Computed properties of Fe5Co2Pt (I-4m2)

Fe5Co2Pt was modelled from Fe5Co2Ni (F222; itself made from Fe by substitution) by replacing Ni by Pt.

Structure relaxed by PBEsol in the program VASP. Also run on that structure: MN15-L (VASP). Relaxed separately: the machine-learned potential MACE-MPA-0.

Computing times, on virtual CPUs of a shared Intel Xeon server
Method | k-points | One run
PBEsol (VASP) | 9×9×9 | not given
MN15-L (VASP) | 9×9×9 | not given
r2SCAN (GPAW) | 9×9×9 | 20 min on 8 CPUs
MACE-MPA-0 | n/a | under 1 s on 1 CPU
PBEsol+DMFT (w2dynamics) | 10×10×10 | not given
One run is the wall time to compute the 8-atom cell from scratch, at fixed geometry with those k-points, plus any analysis of its bands, orbitals and charges, which differs between methods. DMFT's k-points and times are for primitive cells, which can have fewer atoms, and one run covers its bands and all the iterations of its loop.

The cell's proportions changed by 52% as it relaxed. MN15-L is a nonseparable meta-GGA of the Minnesota family, fitted mostly to molecules. The density of states is a broadened average over interpolated bands, and can be 20% or more from the value at the Fermi level itself. Bulk Fe5Co2Pt was computed with parallel spins. At its relaxed geometry under PBEsol, the lower of two antiparallel starts ends about 60 meV per magnetic atom higher, and no other order was tried.

The crystal is tetragonal (I-4m2). Its primitive cell in fractional coordinates:
a, b, c = 6.51, 6.51, 3.985 Å; α, β, γ = 72.18°, 72.18°, 35.64°
Fe 0 0 0
Fe 0.8693 0.8693 0.6307
Fe 0.75 0.75 0.25
Fe 0.6307 0.6307 0.8693
Fe 0.25 0.25 0.75
Co 0.3651 0.3651 0.1349
Co 0.1349 0.1349 0.3651
Pt 0.5 0.5 0.5

Property | PBEsol | MACE-MPA-0 | MN15-L
Formation energy (eV/atom) | −0.012 | −0.036 | n/a
Spin moment per atom (μB) | 2.11 | n/a | 2.33
Volume per atom (Å³) | 11.65 | 12.37 | n/a
Bulk modulus (GPa) | n/a | 198 | n/a
Density of states at E_F (states/eV per atom) | 0.91 | n/a | 0.62

It has no band gap in PBEsol, and the states at the Fermi level are mainly Fe d and Co d. The force field EAM has no result, as it relaxes the parent to another structure. Dynamical mean-field theory (PBEsol+DMFT in w2dynamics; U = 7.3 eV and J = 0.88 eV on Co d; U = 6.6 eV and J = 0.82 eV on Fe d) describes the paramagnet at 600 K. Such results depend on U and J. The paramagnet is a bad metal, in which d electrons of Fe scatter too strongly to form quasiparticles, so it has no mass enhancement. It has unscreened d moments of up to 2.3 μB.

At 0 K, MACE-MPA-0 finds no imaginary vibration in a supercell of 64 atoms.